Relaxed structures: NbSe2

In NbSe2, one Se atom in 32 (site 2 of 2) was replaced by P, Sb or Bi. All runs used one cell of 48 atoms, in which the atoms and the lattice relaxed.

NbSe2 (P63/mmc), relaxed in r2SCAN+D3(BJ)-ATM+SOC:
{"group": "P6_3/mmc", "cell": {"a": 3.476, "c": 25.254}, "sites": [["Nb", "2a", 0, 0, 0], ["Nb", "2b", 0, 0, 0.25], ["Se", "4f", "1/3", "2/3", 0.0654], ["Se", "4f", "1/3", "2/3", 0.6845]]}

P substituting for Se (site 2 of 2) in NbSe2 (P63/mmc), 1 in 32, relaxed in r2SCAN+D3(BJ):
{"group": "P3m1", "cell": {"a": 6.943, "c": 24.869}, "sites": [["Nb", "1b", "1/3", "2/3", 0.2507], ["Nb", "1b", "1/3", "2/3", 0.5028], ["Nb", "1b", "1/3", "2/3", 0.7481], ["Nb", "1b", "1/3", "2/3", 0.9992], ["Nb", "3d", 0.3188, 0.1594, 0.7466], ["Nb", "3d", 0.3204, 0.1602, 0.2507], ["Nb", "3d", 0.3334, 0.1667, 0.999], ["Nb", "3d", 0.3337, 0.1668, 0.5019], ["P", "1a", 0, 0, 0.6856], ["Se", "1a", 0, 0, 0.0654], ["Se", "1a", 0, 0, 0.4356], ["Se", "1a", 0, 0, 0.8174], ["Se", "1c", "2/3", "1/3", 0.1864], ["Se", "1c", "2/3", "1/3", 0.3152], ["Se", "1c", "2/3", "1/3", 0.568], ["Se", "1c", "2/3", "1/3", 0.9325], ["Se", "3d", 0.0004, 0.5002, 0.4358], ["Se", "3d", 0.1657, 0.3315, 0.5687], ["Se", "3d", 0.1669, 0.3337, 0.9328], ["Se", "3d", 0.1678, 0.3355, 0.3179], ["Se", "3d", 0.1678, 0.3356, 0.1836], ["Se", "3d", 0.5, 0.0001, 0.8135], ["Se", "3d", 0.5001, 0.0002, 0.6819], ["Se", "3d", 0.5003, 0.0005, 0.0655]]}

P substituting for Se (site 2 of 2) in NbSe2 (P63/mmc), 1 in 32, relaxed in rVV10:
{"group": "P3m1", "cell": {"a": 7.028, "c": 25.162}, "sites": [["Nb", "1b", "1/3", "2/3", 0.2505], ["Nb", "1b", "1/3", "2/3", 0.5024], ["Nb", "1b", "1/3", "2/3", 0.7486], ["Nb", "1b", "1/3", "2/3", 0.9994], ["Nb", "3d", 0.3214, 0.1607, 0.7469], ["Nb", "3d", 0.3323, 0.1662, 0.2505], ["Nb", "3d", 0.3332, 0.1666, 0.9992], ["Nb", "3d", 0.3335, 0.1668, 0.5013], ["P", "1a", 0, 0, 0.6866], ["Se", "1a", 0, 0, 0.0664], ["Se", "1a", 0, 0, 0.4343], ["Se", "1a", 0, 0, 0.8179], ["Se", "1c", "2/3", "1/3", 0.1837], ["Se", "1c", "2/3", "1/3", 0.3175], ["Se", "1c", "2/3", "1/3", 0.5682], ["Se", "1c", "2/3", "1/3", 0.932], ["Se", "3d", 0.0001, 0.5001, 0.6815], ["Se", "3d", 0.0007, 0.5004, 0.4346], ["Se", "3d", 0.1656, 0.3312, 0.5691], ["Se", "3d", 0.1667, 0.3335, 0.1834], ["Se", "3d", 0.1668, 0.3335, 0.3177], ["Se", "3d", 0.1669, 0.3337, 0.9322], ["Se", "3d", 0.5, 0.0001, 0.8146], ["Se", "3d", 0.5001, 0.0002, 0.0665]]}

P substituting for Se (site 2 of 2) in NbSe2 (P63/mmc), 1 in 32, relaxed in r2SCAN+D3(BJ)-ATM+SOC:
{"group": "P3m1", "cell": {"a": 6.955, "c": 25.103}, "sites": [["Nb", "1b", "1/3", "2/3", 0.2507], ["Nb", "1b", "1/3", "2/3", 0.5028], ["Nb", "1b", "1/3", "2/3", 0.748], ["Nb", "1b", "1/3", "2/3", 0.9992], ["Nb", "3d", 0.3189, 0.1595, 0.7466], ["Nb", "3d", 0.3205, 0.1603, 0.2507], ["Nb", "3d", 0.3334, 0.1667, 0.9989], ["Nb", "3d", 0.3337, 0.1668, 0.502], ["P", "1a", 0, 0, 0.6863], ["Se", "1a", 0, 0, 0.0648], ["Se", "1a", 0, 0, 0.4363], ["Se", "1a", 0, 0, 0.8168], ["Se", "1c", "2/3", "1/3", 0.1869], ["Se", "1c", "2/3", "1/3", 0.3146], ["Se", "1c", "2/3", "1/3", 0.5675], ["Se", "1c", "2/3", "1/3", 0.9331], ["Se", "3d", 0.0001, 0.5, 0.8128], ["Se", "3d", 0.0004, 0.5002, 0.4365], ["Se", "3d", 0.1658, 0.3317, 0.5682], ["Se", "3d", 0.1668, 0.3337, 0.9334], ["Se", "3d", 0.1678, 0.3355, 0.3173], ["Se", "3d", 0.1678, 0.3356, 0.1842], ["Se", "3d", 0.5001, 0.0002, 0.6823], ["Se", "3d", 0.5002, 0.0004, 0.0649]]}

P substituting for Se (site 2 of 2) in NbSe2 (P63/mmc), 1 in 32, relaxed in HSE06+D3(BJ):
{"group": "P3m1", "cell": {"a": 6.776, "c": 23.671}, "sites": [["Nb", "1b", "1/3", "2/3", 0.2506], ["Nb", "1b", "1/3", "2/3", 0.5032], ["Nb", "1b", "1/3", "2/3", 0.7484], ["Nb", "1b", "1/3", "2/3", 0.9991], ["Nb", "3d", 0.3165, 0.1582, 0.7468], ["Nb", "3d", 0.3193, 0.1597, 0.2506], ["Nb", "3d", 0.3333, 0.1667, 0.502], ["Nb", "3d", 0.3337, 0.1669, 0.9987], ["P", "1a", 0, 0, 0.6803], ["Se", "1a", 0, 0, 0.069], ["Se", "1a", 0, 0, 0.4317], ["Se", "1a", 0, 0, 0.8208], ["Se", "1c", "2/3", "1/3", 0.1833], ["Se", "1c", "2/3", "1/3", 0.3182], ["Se", "1c", "2/3", "1/3", 0.5721], ["Se", "1c", "2/3", "1/3", 0.9282], ["Se", "3d", 0.0004, 0.5002, 0.4321], ["Se", "3d", 0.1649, 0.3297, 0.5733], ["Se", "3d", 0.1671, 0.3341, 0.9285], ["Se", "3d", 0.1677, 0.3355, 0.3213], ["Se", "3d", 0.1678, 0.3356, 0.18], ["Se", "3d", 0.5004, 0.0008, 0.0694], ["Se", "3d", 0.5004, 0.0008, 0.6791], ["Se", "3d", 0.5006, 0.0011, 0.8166]]}

Sb substituting for Se (site 2 of 2) in NbSe2 (P63/mmc), 1 in 32, relaxed in r2SCAN+D3(BJ):
{"group": "P3m1", "cell": {"a": 6.942, "c": 24.961}, "sites": [["Nb", "1b", "1/3", "2/3", 0.2502], ["Nb", "1b", "1/3", "2/3", 0.5005], ["Nb", "1b", "1/3", "2/3", 0.7507], ["Nb", "1b", "1/3", "2/3", 0.9999], ["Nb", "3d", 0.3253, 0.1626, 0.7509], ["Nb", "3d", 0.333, 0.1665, 0.5002], ["Nb", "3d", 0.3331, 0.1665, 0.2501], ["Nb", "3d", 0.3334, 0.1667, 0.0002], ["Sb", "1a", 0, 0, 0.6699], ["Se", "1a", 0, 0, 0.0662], ["Se", "1a", 0, 0, 0.4339], ["Se", "1a", 0, 0, 0.8175], ["Se", "1c", "2/3", "1/3", 0.1838], ["Se", "1c", "2/3", "1/3", 0.3163], ["Se", "1c", "2/3", "1/3", 0.5663], ["Se", "1c", "2/3", "1/3", 0.934], ["Se", "3d", 0.0001, 0.5001, 0.0662], ["Se", "3d", 0.0013, 0.5006, 0.4341], ["Se", "3d", 0.1651, 0.3302, 0.5666], ["Se", "3d", 0.1666, 0.3332, 0.3164], ["Se", "3d", 0.1666, 0.3332, 0.9338], ["Se", "3d", 0.1668, 0.3335, 0.1838], ["Se", "3d", 0.5, 0.0001, 0.6848], ["Se", "3d", 0.501, 0.0021, 0.8165]]}

Sb substituting for Se (site 2 of 2) in NbSe2 (P63/mmc), 1 in 32, relaxed in rVV10:
{"group": "P3m1", "cell": {"a": 7.026, "c": 25.338}, "sites": [["Nb", "1b", "1/3", "2/3", 0.0004], ["Nb", "1b", "1/3", "2/3", 0.2498], ["Nb", "1b", "1/3", "2/3", 0.4989], ["Nb", "1b", "1/3", "2/3", 0.7516], ["Nb", "3d", 0.3259, 0.163, 0.7522], ["Nb", "3d", 0.3329, 0.1665, 0.4992], ["Nb", "3d", 0.3333, 0.1666, 0.2498], ["Nb", "3d", 0.3334, 0.1667, 0.0006], ["Sb", "1a", 0, 0, 0.6703], ["Se", "1a", 0, 0, 0.0673], ["Se", "1a", 0, 0, 0.4324], ["Se", "1a", 0, 0, 0.819], ["Se", "1c", "2/3", "1/3", 0.1831], ["Se", "1c", "2/3", "1/3", 0.3163], ["Se", "1c", "2/3", "1/3", 0.5659], ["Se", "1c", "2/3", "1/3", 0.9339], ["Se", "3d", 0.0001, 0.5001, 0.0672], ["Se", "3d", 0.0002, 0.5001, 0.6853], ["Se", "3d", 0.0006, 0.5003, 0.4323], ["Se", "3d", 0.1659, 0.3318, 0.5659], ["Se", "3d", 0.1666, 0.3332, 0.3164], ["Se", "3d", 0.1666, 0.3333, 0.9338], ["Se", "3d", 0.1668, 0.3335, 0.1831], ["Se", "3d", 0.5011, 0.0022, 0.8179]]}

Sb substituting for Se (site 2 of 2) in NbSe2 (P63/mmc), 1 in 32, relaxed in r2SCAN+D3(BJ)-ATM+SOC:
{"group": "P3m1", "cell": {"a": 6.954, "c": 25.219}, "sites": [["Nb", "1b", "1/3", "2/3", 0.2501], ["Nb", "1b", "1/3", "2/3", 0.5005], ["Nb", "1b", "1/3", "2/3", 0.7507], ["Nb", "1b", "1/3", "2/3", 0.9998], ["Nb", "3d", 0.3206, 0.1603, 0.25], ["Nb", "3d", 0.3248, 0.1624, 0.7509], ["Nb", "3d", 0.3331, 0.1665, 0.5004], ["Nb", "3d", 0.3335, 0.1667, 0], ["Sb", "1a", 0, 0, 0.6705], ["Se", "1a", 0, 0, 0.0654], ["Se", "1a", 0, 0, 0.4348], ["Se", "1a", 0, 0, 0.8169], ["Se", "1c", "2/3", "1/3", 0.1864], ["Se", "1c", "2/3", "1/3", 0.3135], ["Se", "1c", "2/3", "1/3", 0.5658], ["Se", "1c", "2/3", "1/3", 0.9346], ["Se", "3d", 0, 0.5, 0.6855], ["Se", "3d", 0.0008, 0.5004, 0.4348], ["Se", "3d", 0.1654, 0.3308, 0.566], ["Se", "3d", 0.1667, 0.3333, 0.9345], ["Se", "3d", 0.1677, 0.3354, 0.3163], ["Se", "3d", 0.1678, 0.3356, 0.1838], ["Se", "3d", 0.5001, 0.0002, 0.0654], ["Se", "3d", 0.5011, 0.0022, 0.8158]]}

Sb substituting for Se (site 2 of 2) in NbSe2 (P63/mmc), 1 in 32, relaxed in HSE06+D3(BJ):
{"group": "P3m1", "cell": {"a": 6.77, "c": 23.87}, "sites": [["Nb", "1b", "1/3", "2/3", 0.0003], ["Nb", "1b", "1/3", "2/3", 0.2503], ["Nb", "1b", "1/3", "2/3", 0.4998], ["Nb", "1b", "1/3", "2/3", 0.7509], ["Nb", "3d", 0.3195, 0.1598, 0.2501], ["Nb", "3d", 0.3237, 0.1618, 0.7511], ["Nb", "3d", 0.3328, 0.1664, 0.4998], ["Nb", "3d", 0.3338, 0.1669, 0.0004], ["Sb", "1a", 0, 0, 0.6657], ["Se", "1a", 0, 0, 0.0701], ["Se", "1a", 0, 0, 0.43], ["Se", "1a", 0, 0, 0.8213], ["Se", "1c", "2/3", "1/3", 0.1831], ["Se", "1c", "2/3", "1/3", 0.317], ["Se", "1c", "2/3", "1/3", 0.5695], ["Se", "1c", "2/3", "1/3", 0.9304], ["Se", "3d", 0, 0.5, 0.6818], ["Se", "3d", 0.001, 0.5005, 0.43], ["Se", "3d", 0.1646, 0.3293, 0.5702], ["Se", "3d", 0.1668, 0.3335, 0.9304], ["Se", "3d", 0.1676, 0.3351, 0.3202], ["Se", "3d", 0.1679, 0.3358, 0.18], ["Se", "3d", 0.5002, 0.0005, 0.0703], ["Se", "3d", 0.5015, 0.0031, 0.8196]]}

Bi substituting for Se (site 2 of 2) in NbSe2 (P63/mmc), 1 in 32, relaxed in r2SCAN+D3(BJ):
{"group": "P3m1", "cell": {"a": 6.928, "c": 25.253}, "sites": [["Bi", "1a", 0, 0, 0.6668], ["Nb", "1b", "1/3", "2/3", 0.0014], ["Nb", "1b", "1/3", "2/3", 0.2491], ["Nb", "1b", "1/3", "2/3", 0.4961], ["Nb", "1b", "1/3", "2/3", 0.7539], ["Nb", "3d", 0.324, 0.162, 0.7553], ["Nb", "3d", 0.3326, 0.1663, 0.497], ["Nb", "3d", 0.3332, 0.1666, 0.0016], ["Nb", "3d", 0.3477, 0.1738, 0.2491], ["Se", "1a", 0, 0, 0.0672], ["Se", "1a", 0, 0, 0.4313], ["Se", "1a", 0, 0, 0.821], ["Se", "1c", "2/3", "1/3", 0.1808], ["Se", "1c", "2/3", "1/3", 0.3172], ["Se", "1c", "2/3", "1/3", 0.5628], ["Se", "1c", "2/3", "1/3", 0.9361], ["Se", "3d", 0.0002, 0.5001, 0.4312], ["Se", "3d", 0.0004, 0.5002, 0.067], ["Se", "3d", 0.001, 0.5005, 0.6885], ["Se", "3d", 0.1656, 0.3312, 0.3137], ["Se", "3d", 0.1657, 0.3315, 0.1844], ["Se", "3d", 0.1666, 0.3331, 0.9359], ["Se", "3d", 0.1666, 0.3333, 0.5624], ["Se", "3d", 0.5018, 0.0037, 0.8192]]}

Bi substituting for Se (site 2 of 2) in NbSe2 (P63/mmc), 1 in 32, relaxed in rVV10:
{"group": "P3m1", "cell": {"a": 7.012, "c": 25.604}, "sites": [["Bi", "1a", 0, 0, 0.6667], ["Nb", "1b", "1/3", "2/3", 0.0017], ["Nb", "1b", "1/3", "2/3", 0.2489], ["Nb", "1b", "1/3", "2/3", 0.4949], ["Nb", "1b", "1/3", "2/3", 0.7544], ["Nb", "3d", 0.324, 0.162, 0.7562], ["Nb", "3d", 0.3327, 0.1664, 0.4964], ["Nb", "3d", 0.3334, 0.1667, 0.0019], ["Nb", "3d", 0.3336, 0.1668, 0.2488], ["Se", "1a", 0, 0, 0.068], ["Se", "1a", 0, 0, 0.4302], ["Se", "1a", 0, 0, 0.8224], ["Se", "1c", "2/3", "1/3", 0.1827], ["Se", "1c", "2/3", "1/3", 0.3148], ["Se", "1c", "2/3", "1/3", 0.5629], ["Se", "1c", "2/3", "1/3", 0.9357], ["Se", "3d", 0.0001, 0.5001, 0.0679], ["Se", "3d", 0.0008, 0.5004, 0.6886], ["Se", "3d", 0.1666, 0.3331, 0.3149], ["Se", "3d", 0.1666, 0.3333, 0.9356], ["Se", "3d", 0.1667, 0.3335, 0.1828], ["Se", "3d", 0.1673, 0.3345, 0.5622], ["Se", "3d", 0.5003, 0.0006, 0.4298], ["Se", "3d", 0.5017, 0.0035, 0.8204]]}

Bi substituting for Se (site 2 of 2) in NbSe2 (P63/mmc), 1 in 32, relaxed in r2SCAN+D3(BJ)-ATM+SOC:
{"group": "P3m1", "cell": {"a": 6.941, "c": 25.498}, "sites": [["Bi", "1a", 0, 0, 0.6676], ["Nb", "1b", "1/3", "2/3", 0.0014], ["Nb", "1b", "1/3", "2/3", 0.2489], ["Nb", "1b", "1/3", "2/3", 0.4958], ["Nb", "1b", "1/3", "2/3", 0.7546], ["Nb", "3d", 0.3249, 0.1625, 0.7556], ["Nb", "3d", 0.3328, 0.1664, 0.4965], ["Nb", "3d", 0.3332, 0.1666, 0.0018], ["Nb", "3d", 0.3476, 0.1738, 0.2489], ["Se", "1a", 0, 0, 0.0667], ["Se", "1a", 0, 0, 0.4315], ["Se", "1a", 0, 0, 0.8203], ["Se", "1c", "2/3", "1/3", 0.1814], ["Se", "1c", "2/3", "1/3", 0.3164], ["Se", "1c", "2/3", "1/3", 0.5616], ["Se", "1c", "2/3", "1/3", 0.937], ["Se", "3d", 0, 0.5, 0.4315], ["Se", "3d", 0.0005, 0.5002, 0.0665], ["Se", "3d", 0.0007, 0.5004, 0.6897], ["Se", "3d", 0.1656, 0.3313, 0.3129], ["Se", "3d", 0.1657, 0.3315, 0.1849], ["Se", "3d", 0.1665, 0.333, 0.9367], ["Se", "3d", 0.1669, 0.3337, 0.5613], ["Se", "3d", 0.502, 0.004, 0.8192]]}

Bi substituting for Se (site 2 of 2) in NbSe2 (P63/mmc), 1 in 32, relaxed in HSE06+D3(BJ):
{"group": "P3m1", "cell": {"a": 6.762, "c": 24.11}, "sites": [["Bi", "1a", 0, 0, 0.6636], ["Nb", "1b", "1/3", "2/3", 0.0013], ["Nb", "1b", "1/3", "2/3", 0.2493], ["Nb", "1b", "1/3", "2/3", 0.4962], ["Nb", "1b", "1/3", "2/3", 0.7537], ["Nb", "3d", 0.3247, 0.1624, 0.7549], ["Nb", "3d", 0.3326, 0.1663, 0.497], ["Nb", "3d", 0.333, 0.1665, 0.0018], ["Nb", "3d", 0.3498, 0.1749, 0.2492], ["Se", "1a", 0, 0, 0.0712], ["Se", "1a", 0, 0, 0.4276], ["Se", "1a", 0, 0, 0.8239], ["Se", "1c", "2/3", "1/3", 0.1774], ["Se", "1c", "2/3", "1/3", 0.3209], ["Se", "1c", "2/3", "1/3", 0.5667], ["Se", "1c", "2/3", "1/3", 0.9326], ["Se", "3d", 0.0007, 0.5004, 0.6847], ["Se", "3d", 0.0008, 0.5004, 0.0708], ["Se", "3d", 0.001, 0.5005, 0.4275], ["Se", "3d", 0.1654, 0.3309, 0.3168], ["Se", "3d", 0.1657, 0.3314, 0.1817], ["Se", "3d", 0.1664, 0.3327, 0.5663], ["Se", "3d", 0.1665, 0.333, 0.9323], ["Se", "3d", 0.5019, 0.0038, 0.8222]]}
